Relaxed structures: Cu2CdGeS2Te2

In Cu2CdGeS2Te2, one Cd atom in 4 was replaced by Zn, Ag or Bi. All runs used one cell of 32 atoms, in which the atoms and the lattice relaxed.

Cu2CdGeS2Te2 (C2), relaxed in r2SCAN+D3(BJ)-ATM (our DFT code):
{"group": "C2", "cell": {"a": 12.437, "b": 5.81, "c": 5.815, "beta": 116.14}, "sites": [["Cd", "2a", 0, 0.4787, 0], ["Cu", "4c", 0.25, 0.9985, 0.3029], ["Ge", "2b", 0, 0.0391, 0.5], ["S", "4c", 0.1307, 0.2421, 0.3979], ["Te", "4c", 0.1423, 0.7783, 0.872]]}

Cu2CdGeS2Te2 (C2), relaxed in LDA (CP2K):
{"group": "C2", "cell": {"a": 12.336, "b": 5.741, "c": 5.761, "beta": 116.08}, "sites": [["Cd", "2a", 0, 0.4818, 0], ["Cu", "4c", 0.2497, 0.9959, 0.3048], ["Ge", "2b", 0, 0.0422, 0.5], ["S", "4c", 0.1322, 0.2426, 0.3963], ["Te", "4c", 0.1437, 0.7774, 0.872]]}

Zn substituting for Cd in Cu2CdGeS2Te2 (C2), 1 in 4, relaxed in r2SCAN (our DFT code):
32
Lattice="-2.5656 5.7867 5.1921 -2.5656 -5.7867 5.1921 12.5163 0 0.057" pbc="T T T"
Cu 2.375 0.019 1.577
S 6.817 -1.434 1.98
S 0.64 1.421 2.085
Ge 4.952 -2.662 2.602
Ge -1.25 0.224 2.614
S 3.062 -1.494 3.141
S 9.355 1.391 3.17
Cu 7.592 -0.018 3.594
Cu 1.371 2.928 3.645
Cu 1.349 -2.931 3.667
Te -0.477 4.511 4.526
Te 5.691 -4.246 4.566
Te -0.438 -1.296 4.576
Te 5.816 1.598 4.57
Cd -2.566 -3.021 5.192
Cd 3.693 -0.123 5.221
Cd -2.566 2.761 5.192
Zn 3.693 5.649 5.221
Te 1.694 -4.246 5.876
Te 7.823 -1.296 5.866
Te 1.569 1.598 5.871
Te 7.862 4.511 5.915
Cu 6.036 -2.931 6.774
Cu -0.207 -0.018 6.848
Cu 6.015 2.928 6.797
S 4.323 -1.494 7.3
S -1.97 1.391 7.271
Ge 2.433 -2.662 7.84
Ge 8.635 0.224 7.827
S 6.745 1.421 8.356
S 0.568 -1.434 8.461
Cu 5.01 0.019 8.864

Zn substituting for Cd in Cu2CdGeS2Te2 (C2), 1 in 4, relaxed in PBEsol (our DFT code):
32
Lattice="-2.5561 5.7348 5.1634 -2.5561 -5.7348 5.1634 12.4097 0 0.0269" pbc="T T T"
Cu 2.346 0.004 1.564
S 6.784 -1.414 1.943
S 0.66 1.422 2.051
Ge 4.904 -2.627 2.578
Ge -1.243 0.237 2.598
S 2.999 -1.47 3.129
S 9.241 1.391 3.14
Cu 7.526 -0.029 3.548
Cu 1.335 -2.92 3.637
Cu 1.358 2.886 3.612
Te 5.649 -4.224 4.531
Te 5.779 1.574 4.532
Te -0.459 4.46 4.504
Te -0.419 -1.29 4.554
Cd -2.556 -2.968 5.163
Cd 3.649 -0.105 5.177
Cd -2.556 2.753 5.163
Zn 3.649 5.598 5.177
Te 1.649 -4.224 5.823
Te 7.716 -1.29 5.8
Te 1.519 1.574 5.822
Te 7.756 4.46 5.849
Cu 5.962 -2.92 6.717
Cu 5.94 2.886 6.742
Cu -0.228 -0.029 6.806
S 4.298 -1.47 7.224
S -1.943 1.391 7.214
Ge 2.393 -2.627 7.776
Ge 8.541 0.237 7.756
S 6.637 1.422 8.303
S 0.514 -1.414 8.411
Cu 4.951 0.004 8.789

Zn substituting for Cd in Cu2CdGeS2Te2 (C2), 1 in 4, relaxed in HSE06 (our DFT code):
32
Lattice="-2.5669 5.8068 5.2144 -2.5669 -5.8068 5.2144 12.562 0 0.0767" pbc="T T T"
Cu 2.385 0.019 1.595
S 6.807 -1.456 2.005
S 0.599 1.415 2.08
Ge 4.975 -2.689 2.622
Ge -1.255 0.21 2.621
S 3.122 -1.506 3.175
S 9.436 1.389 3.216
Cu 7.628 -0.018 3.625
Cu 1.358 -2.942 3.679
Cu 1.376 2.933 3.657
Te -0.473 4.537 4.537
Te 5.719 -4.244 4.584
Te -0.439 -1.286 4.576
Te 5.84 1.613 4.592
Cd -2.567 -3.01 5.214
Cd -2.567 2.79 5.214
Cd 3.714 -0.11 5.253
Zn 3.714 5.674 5.253
Te 1.709 -4.244 5.921
Te 7.868 -1.286 5.929
Te 1.588 1.613 5.913
Te 7.901 4.537 5.968
Cu 6.07 -2.942 6.826
Cu 6.052 2.933 6.849
Cu -0.2 -0.018 6.88
S 4.306 -1.506 7.331
S -2.007 1.389 7.29
Ge 2.453 -2.689 7.883
Ge 8.683 0.21 7.884
S 6.83 1.415 8.425
S 0.621 -1.456 8.501
Cu 5.043 0.019 8.911

Zn substituting for Cd in Cu2CdGeS2Te2 (C2), 1 in 4, relaxed in LDA (CP2K):
32
Lattice="-2.5312 5.698 5.1258 -2.5312 -5.698 5.1258 12.3449 0 0.0545" pbc="T T T"
Cu 2.337 0.005 1.564
S 6.744 -1.407 1.946
S 0.659 1.406 2.051
Ge 4.882 -2.606 2.572
Ge -1.232 0.241 2.582
S 2.993 -1.467 3.109
S 9.201 1.376 3.133
Cu 7.496 -0.031 3.535
Cu 1.337 -2.9 3.612
Cu 1.363 2.873 3.588
Te 5.619 -4.194 4.51
Te -0.417 -1.279 4.522
Te 5.753 1.57 4.512
Te -0.455 4.437 4.469
Cd -2.531 -2.96 5.126
Cd -2.531 2.732 5.126
Cd 3.641 -0.106 5.153
Zn 3.641 5.555 5.153
Te 1.663 -4.194 5.796
Te 7.699 -1.279 5.784
Te 1.53 1.57 5.794
Te 7.737 4.437 5.837
Cu 5.945 -2.9 6.694
Cu 5.919 2.873 6.718
Cu -0.214 -0.031 6.771
S 4.289 -1.467 7.197
S -1.919 1.376 7.173
Ge 2.401 -2.606 7.734
Ge 8.514 0.241 7.724
S 6.623 1.406 8.255
S 0.538 -1.407 8.36
Cu 4.946 0.005 8.742

Ag substituting for Cd in Cu2CdGeS2Te2 (C2), 1 in 4, relaxed in r2SCAN (our DFT code):
32
Lattice="-2.5769 5.8086 5.2378 -2.5769 -5.8086 5.2378 12.4758 0 0.0099" pbc="T T T"
Cu 2.374 0.024 1.581
S 6.844 -1.477 2.089
S 0.613 1.402 2.087
Ge 5.003 -2.675 2.644
Ge -1.287 0.22 2.619
S 3.083 -1.496 3.145
S 9.289 1.406 3.16
Cu 1.351 2.905 3.639
Cu 1.351 -2.917 3.665
Cu 7.545 0 3.66
Te 5.702 -4.223 4.598
Te -0.459 -1.3 4.573
Te 5.747 1.633 4.569
Te -0.463 4.514 4.571
Cd -2.577 -3.031 5.238
Cd 3.661 -0.13 5.243
Cd -2.577 2.787 5.238
Ag 3.661 5.639 5.243
Te 1.62 -4.223 5.888
Te 7.781 -1.3 5.913
Te 1.575 1.633 5.917
Te 7.785 4.514 5.914
Cu 5.971 -2.917 6.821
Cu -0.223 0 6.825
Cu 5.971 2.905 6.846
S 4.239 -1.496 7.34
S -1.967 1.406 7.325
Ge 2.319 -2.675 7.842
Ge -3.867 0.22 7.857
S 0.478 -1.477 8.396
S 6.709 1.402 8.399
Cu 4.948 0.024 8.905

Ag substituting for Cd in Cu2CdGeS2Te2 (C2), 1 in 4, relaxed in PBEsol (our DFT code):
32
Lattice="-2.5621 5.7434 5.1931 -2.5621 -5.7434 5.1931 12.397 0 0.0063" pbc="T T T"
Cu 2.351 0.011 1.569
S 6.817 -1.439 2.037
S 0.637 1.397 2.055
Ge 4.971 -2.637 2.615
Ge -1.278 0.226 2.601
S 3.04 -1.469 3.127
S 9.202 1.398 3.147
Cu 1.351 -2.895 3.619
Cu 7.504 -0.015 3.621
Cu 1.351 2.865 3.6
Te -0.432 -1.304 4.545
Te 5.732 1.603 4.54
Te -0.439 4.452 4.539
Te 5.68 -4.19 4.569
Cd -2.562 -2.984 5.193
Cd 3.636 -0.116 5.196
Cd -2.562 2.773 5.193
Ag 3.636 5.601 5.196
Te 1.592 -4.19 5.823
Te 7.705 -1.304 5.847
Te 1.541 1.603 5.852
Te 7.712 4.452 5.853
Cu 5.922 -2.895 6.774
Cu -0.231 -0.015 6.771
Cu 5.922 2.865 6.792
S -1.929 1.398 7.245
S 4.233 -1.469 7.265
Ge 2.302 -2.637 7.778
Ge 8.551 0.226 7.791
S 6.636 1.397 8.338
S 0.456 -1.439 8.355
Cu 4.922 0.011 8.823

Ag substituting for Cd in Cu2CdGeS2Te2 (C2), 1 in 4, relaxed in HSE06 (our DFT code):
32
Lattice="-2.5983 5.8264 5.2742 -2.5983 -5.8264 5.2742 12.5051 0 -0.0267" pbc="T T T"
Cu 2.364 0.018 1.591
S 6.812 -1.488 2.068
S 0.56 1.4 2.092
Ge 5.005 -2.685 2.644
Ge -1.299 0.206 2.639
S 3.115 -1.511 3.171
S 9.347 1.398 3.165
Cu 1.348 -2.938 3.682
Cu 7.555 -0.008 3.655
Cu 1.356 2.912 3.661
Te 5.719 -4.225 4.582
Te -0.473 -1.303 4.587
Te 5.75 1.645 4.558
Te -0.477 4.535 4.585
Cd -2.598 -3.027 5.274
Cd 3.654 -0.106 5.261
Cd -2.598 2.815 5.274
Ag 3.654 5.705 5.261
Te 1.59 -4.225 5.939
Te 7.782 -1.303 5.935
Te 7.786 4.535 5.936
Te 1.558 1.645 5.964
Cu 5.96 -2.938 6.839
Cu -0.247 -0.008 6.866
Cu 5.952 2.912 6.86
S 4.193 -1.511 7.351
S -2.039 1.398 7.357
Ge 2.304 -2.685 7.877
Ge -3.898 0.206 7.909
S 6.749 1.4 8.429
S 0.497 -1.488 8.454
Cu 4.944 0.018 8.93

Ag substituting for Cd in Cu2CdGeS2Te2 (C2), 1 in 4, relaxed in LDA (CP2K):
32
Lattice="-2.5339 5.7132 5.1586 -2.5339 -5.7132 5.1586 12.3199 0 0.0355" pbc="T T T"
Cu 2.343 0.014 1.57
S 6.776 -1.438 2.048
S 0.639 1.385 2.056
Ge 4.945 -2.618 2.613
Ge -1.261 0.229 2.582
S 3.03 -1.466 3.111
S 9.156 1.386 3.136
Cu 1.348 -2.873 3.602
Cu 7.466 -0.012 3.61
Cu 1.346 2.854 3.582
Te -0.434 -1.288 4.519
Te 5.701 1.601 4.523
Te -0.441 4.435 4.512
Te 5.638 -4.163 4.553
Cd -2.534 -2.979 5.159
Cd 3.626 -0.115 5.176
Cd -2.534 2.742 5.159
Ag 3.626 5.532 5.176
Te 1.614 -4.163 5.8
Te 7.686 -1.288 5.833
Te 1.551 1.601 5.83
Te 7.693 4.435 5.841
Cu -0.214 -0.012 6.742
Cu 5.904 -2.873 6.75
Cu 5.906 2.854 6.77
S 4.222 -1.466 7.242
S -1.904 1.386 7.217
Ge 2.307 -2.618 7.74
Ge 8.513 0.229 7.771
S 0.476 -1.438 8.305
S 6.614 1.385 8.297
Cu 4.909 0.014 8.782

Bi substituting for Cd in Cu2CdGeS2Te2 (C2), 1 in 4, relaxed in r2SCAN (our DFT code):
32
Lattice="-2.5582 5.8008 5.3742 -2.5582 -5.8008 5.3742 12.4392 0 0.0371" pbc="T T T"
Cu 2.374 0.004 1.599
S 0.633 1.409 2.099
S 6.885 -1.506 2.59
Ge -1.253 0.204 2.636
Ge 4.91 -2.691 2.843
S 9.327 1.447 3.243
S 3.018 -1.447 3.269
Cu 1.331 2.948 3.628
Cu 1.323 -2.927 3.799
Cu 7.579 0.184 3.962
Te -0.469 -1.246 4.658
Te -0.465 4.496 4.691
Te 5.603 -4.33 4.803
Te 5.689 1.772 4.762
Cd -2.558 -3.01 5.374
Cd 3.661 -0.115 5.393
Cd -2.558 2.73 5.374
Bi 3.661 5.054 5.393
Te 1.719 -4.33 5.982
Te 1.634 1.772 6.024
Te 7.791 -1.246 6.128
Te 7.788 4.496 6.094
Cu -0.256 0.184 6.824
Cu 6 -2.927 6.987
Cu 5.992 2.948 7.158
S 4.305 -1.447 7.517
S -2.005 1.447 7.543
Ge 2.413 -2.691 7.943
Ge 8.575 0.204 8.15
S 0.437 -1.506 8.195
S 6.689 1.409 8.686
Cu 4.948 0.004 9.187

Bi substituting for Cd in Cu2CdGeS2Te2 (C2), 1 in 4, relaxed in PBEsol (our DFT code):
32
Lattice="-2.5347 5.7209 5.3314 -2.5347 -5.7209 5.3314 12.3558 0 0.0515" pbc="T T T"
Cu 2.363 -0.008 1.601
S 0.663 1.401 2.065
S 6.856 -1.461 2.613
Ge -1.236 0.203 2.606
Ge 4.876 -2.66 2.855
S 9.258 1.455 3.232
S 2.97 -1.418 3.266
Cu 1.344 2.916 3.574
Cu 1.325 -2.902 3.788
Cu 7.541 0.215 3.953
Te -0.44 -1.228 4.641
Te -0.43 4.42 4.673
Te 5.564 -4.321 4.801
Te 5.657 1.772 4.762
Cd -2.535 -2.953 5.331
Cd -2.535 2.701 5.331
Cd 3.643 -0.108 5.357
Bi 3.643 4.868 5.357
Te 1.722 -4.321 5.913
Te 1.629 1.772 5.953
Te 7.716 4.42 6.041
Te 7.726 -1.228 6.074
Cu -0.255 0.215 6.761
Cu 5.962 -2.902 6.926
Cu 5.943 2.916 7.14
S 4.316 -1.418 7.448
S -1.972 1.455 7.483
Ge 2.411 -2.66 7.86
S 0.43 -1.461 8.102
Ge 8.522 0.203 8.108
S 6.624 1.401 8.649
Cu 4.924 -0.008 9.114

Bi substituting for Cd in Cu2CdGeS2Te2 (C2), 1 in 4, relaxed in r2SCAN+D3(BJ)-ATM (our DFT code):
32
Lattice="-2.5462 5.7685 5.353 -2.5462 -5.7685 5.353 12.3756 0 0.0346" pbc="T T T"
Cu 2.366 0.004 1.59
S 0.634 1.403 2.089
S 6.85 -1.49 2.591
Ge -1.244 0.202 2.623
Ge 4.886 -2.677 2.837
S 9.282 1.445 3.223
S 3.001 -1.438 3.255
Cu 1.326 2.935 3.611
Cu 1.32 -2.915 3.793
Cu 7.542 0.197 3.952
Te -0.465 -1.238 4.641
Te 5.653 1.769 4.744
Te -0.464 4.47 4.675
Te 5.563 -4.316 4.785
Cd -2.546 -2.993 5.353
Cd 3.642 -0.119 5.37
Cd -2.546 2.708 5.353
Bi 3.642 4.987 5.37
Te 1.721 -4.316 5.956
Te 1.63 1.769 5.997
Te 7.749 -1.238 6.1
Te 7.748 4.47 6.066
Cu -0.259 0.197 6.788
Cu 5.963 -2.915 6.947
Cu 5.958 2.935 7.13
S 4.282 -1.438 7.486
S -1.998 1.445 7.518
Ge 2.397 -2.677 7.904
S 0.433 -1.49 8.15
Ge 8.527 0.202 8.118
S 6.649 1.403 8.652
Cu 4.918 0.004 9.151

Bi substituting for Cd in Cu2CdGeS2Te2 (C2), 1 in 4, relaxed in HSE06 (our DFT code):
32
Lattice="-2.5677 5.8191 5.4067 -2.5677 -5.8191 5.4067 12.4554 0 0.023" pbc="T T T"
Cu 2.381 -0.021 1.616
S 0.592 1.39 2.087
S 6.838 -1.513 2.589
Ge -1.261 0.193 2.663
Ge 4.911 -2.71 2.865
S 3.056 -1.466 3.319
S 9.376 1.447 3.267
Cu 1.328 2.954 3.606
Cu 1.32 -2.957 3.829
Cu 7.576 0.201 3.977
Te -0.471 -1.239 4.678
Te -0.46 4.519 4.687
Te 5.586 -4.36 4.795
Te 5.68 1.821 4.758
Cd -2.568 -2.999 5.407
Cd 3.66 -0.074 5.418
Cd -2.568 2.774 5.407
Bi 3.66 5.075 5.418
Te 1.734 -4.36 6.041
Te 1.64 1.821 6.079
Te 7.78 4.519 6.15
Te 7.791 -1.239 6.158
Cu -0.256 0.201 6.859
Cu 6 -2.957 7.007
Cu 5.992 2.954 7.231
S 4.264 -1.466 7.518
S -2.056 1.447 7.57
Ge 2.409 -2.71 7.971
S 0.482 -1.513 8.247
Ge 8.581 0.193 8.173
S 6.728 1.39 8.749
Cu 4.939 -0.021 9.22

Bi substituting for Cd in Cu2CdGeS2Te2 (C2), 1 in 4, relaxed in LDA (CP2K):
32
Lattice="-2.5149 5.6946 5.2986 -2.5149 -5.6946 5.2986 12.284 0 0.0629" pbc="T T T"
Cu 2.346 -0.01 1.596
S 0.657 1.387 2.062
S 6.82 -1.466 2.602
Ge -1.228 0.21 2.591
Ge 4.853 -2.637 2.835
S 2.964 -1.418 3.239
S 9.205 1.439 3.217
Cu 1.337 2.894 3.558
Cu 1.327 -2.886 3.753
Cu 7.503 0.195 3.928
Te -0.437 -1.222 4.602
Te -0.43 4.407 4.64
Te 5.632 1.756 4.73
Te 5.538 -4.278 4.767
Cd -2.515 -2.938 5.299
Cd 3.627 -0.105 5.33
Cd -2.515 2.693 5.299
Bi 3.627 4.878 5.33
Te 1.716 -4.278 5.893
Te 1.622 1.756 5.931
Te 7.684 4.407 6.02
Te 7.691 -1.222 6.058
Cu -0.249 0.195 6.732
Cu 5.927 -2.886 6.907
Cu 5.917 2.894 7.102
S 4.29 -1.418 7.421
S -1.951 1.439 7.443
Ge 2.401 -2.637 7.825
S 0.435 -1.466 8.058
Ge 8.482 0.21 8.07
S 6.597 1.387 8.598
Cu 4.908 -0.01 9.064
